Relaxed structures: Mg3Ir2RhIn3

Films of Mg3Ir2RhIn3 with (10-10) faces were cut to different thicknesses. Each has the bulk's composition, and bare surfaces. Indices refer to the conventional cell of the ordered crystal (P-62m). The in-plane lattice was held at the bulk's, and all atoms relaxed.

Mg3Ir2RhIn3 (P-62m), relaxed in r2SCAN+SOC:
{"group": "P-62m", "cell": {"a": 7.661, "c": 3.137}, "sites": [["In", "3g", 0, 0.7122, 0.5], ["Ir", "2d", "1/3", "2/3", 0.5], ["Mg", "3f", 0, 0.3851, 0], ["Rh", "1a", 0, 0, 0]]}

The (10-10) surface of Mg3Ir2RhIn3 (P-62m), 6.6 Å film, relaxed in r2SCAN:
9
Lattice="7.6565 0 0 0 3.142 0 0 0 18.087" pbc="T T F"
Mg 2.097 0 6.479
Ir 0.032 1.571 6.995
In 4.991 1.571 6.98
Rh 3.953 0 9.044
Mg 6.861 0 9.044
In 1.746 1.571 9.044
Ir 0.032 1.571 11.092
In 4.991 1.571 11.107
Mg 2.097 0 11.608

The (10-10) surface of Mg3Ir2RhIn3 (P-62m), 6.6 Å film, relaxed in PBEsol:
9
Lattice="7.648 0 0 0 3.1051 0 0 0 18.087" pbc="T T F"
Mg 2.118 0 6.481
Ir 0.029 1.553 6.992
In 4.989 1.553 6.984
Rh 3.941 0 9.044
Mg 6.827 0 9.044
In 1.729 1.553 9.044
Ir 0.029 1.553 11.095
In 4.989 1.553 11.103
Mg 2.118 0 11.606

The (10-10) surface of Mg3Ir2RhIn3 (P-62m), 13.2 Å film, relaxed in r2SCAN:
18
Lattice="7.6565 0 0 0 3.142 0 0 0 24.7103" pbc="T T F"
Mg 2.092 0 6.559
In 5.078 1.571 6.809
Ir 0.056 1.571 7.087
Rh 3.926 0 8.767
Mg 6.836 0 9.121
In 1.728 1.571 9.185
In 4.839 1.571 10.816
Ir 7.628 1.571 11.306
Mg 2.272 0 11.718
Mg 6.1 0 12.992
Ir 3.8 1.571 13.404
In 1.011 1.571 13.895
In 5.556 1.571 15.526
Mg 3.007 0 15.59
Rh 0.098 0 15.943
Ir 3.885 1.571 17.623
In 1.249 1.571 17.902
Mg 5.92 0 18.152

The (10-10) surface of Mg3Ir2RhIn3 (P-62m), 13.2 Å film, relaxed in PBEsol:
18
Lattice="7.648 0 0 0 3.1051 0 0 0 24.7103" pbc="T T F"
Mg 2.12 0 6.559
In 5.075 1.553 6.836
Ir 0.058 1.553 7.081
Rh 3.912 0 8.792
Mg 6.806 0 9.116
In 1.709 1.553 9.18
In 4.84 1.553 10.834
Ir 7.617 1.553 11.304
Mg 2.28 0 11.697
Mg 6.104 0 13.013
Ir 3.793 1.553 13.406
In 1.016 1.553 13.876
In 5.533 1.553 15.53
Mg 2.982 0 15.594
Rh 0.088 0 15.918
Ir 3.882 1.553 17.63
In 1.251 1.553 17.874
Mg 5.944 0 18.151

The (10-10) surface of Mg3Ir2RhIn3 (P-62m), 19.9 Å film, relaxed in r2SCAN:
27
Lattice="7.6565 0 0 0 3.142 0 0 0 31.3336" pbc="T T F"
Mg 2.084 0 6.557
In 5.058 1.571 6.844
Ir 0.043 1.571 7.084
Rh 3.935 0 8.83
Mg 6.834 0 9.115
In 1.731 1.571 9.16
In 4.888 1.571 10.868
Ir 7.65 1.571 11.289
Mg 2.349 0 11.649
Mg 6.131 0 13.084
Ir 3.814 1.571 13.431
In 1.091 1.571 13.794
Mg 2.945 0 15.667
Rh 7.614 0 15.667
In 5.42 1.571 15.667
In 1.091 1.571 17.54
Ir 3.814 1.571 17.902
Mg 6.131 0 18.25
Mg 2.349 0 19.685
Ir 7.65 1.571 20.045
In 4.888 1.571 20.465
Mg 6.834 0 22.218
In 1.731 1.571 22.174
Rh 3.935 0 22.504
Ir 0.043 1.571 24.249
In 5.058 1.571 24.489
Mg 2.084 0 24.777

The (10-10) surface of Mg3Ir2RhIn3 (P-62m), 19.9 Å film, relaxed in PBEsol:
27
Lattice="7.648 0 0 0 3.1051 0 0 0 31.3336" pbc="T T F"
Mg 2.113 0 6.562
In 5.056 1.553 6.872
Ir 0.045 1.553 7.082
Rh 3.92 0 8.855
Mg 6.804 0 9.115
In 1.712 1.553 9.16
In 4.886 1.553 10.887
Ir 7.639 1.553 11.291
Mg 2.35 0 11.638
Mg 6.134 0 13.1
Ir 3.81 1.553 13.437
In 1.093 1.553 13.787
Mg 2.931 0 15.667
Rh 7.609 0 15.667
In 5.41 1.553 15.667
In 1.093 1.553 17.547
Ir 3.81 1.553 17.897
Mg 6.134 0 18.233
Mg 2.35 0 19.695
Ir 7.639 1.553 20.043
In 4.886 1.553 20.447
Mg 6.804 0 22.219
In 1.712 1.553 22.173
Rh 3.92 0 22.478
Ir 0.045 1.553 24.252
In 5.056 1.553 24.462
Mg 2.113 0 24.772

The (10-10) surface of Mg3Ir2RhIn3 (P-62m), 19.9 Å film, relaxed in r2SCAN+SOC:
27
Lattice="7.6613 0 0 0 3.1368 0 0 0 31.3336" pbc="T T F"
Mg 2.096 0 6.547
In 5.059 1.568 6.851
Ir 0.043 1.568 7.072
Rh 3.931 0 8.835
Mg 6.83 0 9.111
In 1.725 1.568 9.153
In 4.891 1.568 10.87
Ir 7.653 1.568 11.285
Mg 2.352 0 11.642
Mg 6.139 0 13.087
Ir 3.819 1.568 13.431
In 1.094 1.568 13.79
Mg 2.946 0 15.667
Rh 7.623 0 15.667
In 5.426 1.568 15.667
In 1.094 1.568 17.543
Ir 3.819 1.568 17.902
Mg 6.139 0 18.247
Mg 2.352 0 19.692
Ir 7.653 1.568 20.048
In 4.891 1.568 20.464
Mg 6.83 0 22.223
In 1.725 1.568 22.181
Rh 3.931 0 22.498
Ir 0.043 1.568 24.262
In 5.059 1.568 24.482
Mg 2.096 0 24.786
